Relaxed structures: Ba3HfTi2O9

In Ba3HfTi2O9, one O atom in 18 (next to 2 Hf) was replaced by F, P or Cl. All runs used one cell of 30 atoms, in which the atoms and the lattice relaxed.

F substituting for O (next to 2 Hf) in Ba3HfTi2O9 (Cmm2), 1 in 18, relaxed in PBEsol:
30
Lattice="5.6921 -0.0001 4.0957 -5.7082 0.0001 4.0731 2.8502 -8.5351 0.0056" pbc="T T T"
O 2.31 -7.086 2.036
Ti 0.914 -5.666 2.011
O -0.541 -1.448 2.028
O 2.366 -1.449 2.036
O -0.484 -7.086 2.124
O -0.515 -4.264 2.074
O 2.338 -4.268 2.07
Hf 0.913 0 2.15
Ba 6.603 -8.534 4.112
Ba -1.941 -5.578 4.084
Ba 3.759 -5.583 4.095
Ba 0.909 -2.952 4.09
Ba 6.609 -2.957 4.101
F -4.791 0 4.103
Ba -1.935 -0.001 4.095
O 0.909 0 4.115
O 0.935 -5.682 4.154
O 6.583 -5.683 4.17
O -1.915 -2.852 4.153
O 3.732 -2.853 4.159
O -0.491 -7.087 6.113
Ti 0.905 -5.664 6.092
Ti -1.945 -2.869 6.09
Ti 3.755 -2.871 6.098
Hf 0.905 0 6.078
O 2.301 -7.086 6.213
O -0.517 -4.271 6.158
O 2.33 -4.268 6.172
O -0.548 -1.449 6.208
O 2.359 -1.449 6.213

P substituting for O (next to 2 Hf) in Ba3HfTi2O9 (Cmm2), 1 in 18, spin-polarized, relaxed in PBEsol:
30
Lattice="5.6334 -0.0168 4.5564 -5.6513 0.0168 4.5341 2.8462 -8.4388 0.0056" pbc="T T T"
Ti 0.965 -5.605 2.149
O -0.446 -6.972 2.301
O -0.492 -4.2 2.361
O 5.223 -6.986 2.513
O 2.326 -4.222 2.524
O -0.571 -1.458 2.502
Hf 0.903 -0.003 2.521
O 2.273 -6.963 2.626
O 2.379 -1.481 2.626
Ba -1.929 -5.43 4.253
Ba 3.754 -5.546 4.443
Ba 0.89 -2.898 4.438
Ba 6.484 -8.421 4.483
Ba -1.839 -0.023 4.466
P -4.744 0.014 4.588
O 0.899 -0.003 4.592
O 0.768 -5.6 4.75
O 3.875 -2.844 4.756
O 6.679 -5.645 4.921
O -2.037 -2.799 4.904
Ti 0.873 -5.615 6.521
Ti 3.763 -2.83 6.527
Hf 0.895 -0.003 6.628
O 2.264 -6.959 6.656
Ti -1.963 -2.822 6.689
O 2.371 -1.485 6.656
O 2.317 -4.222 6.811
O -0.553 -1.455 6.847
O -0.506 -4.227 6.907
Ba 0.923 -2.998 8.804
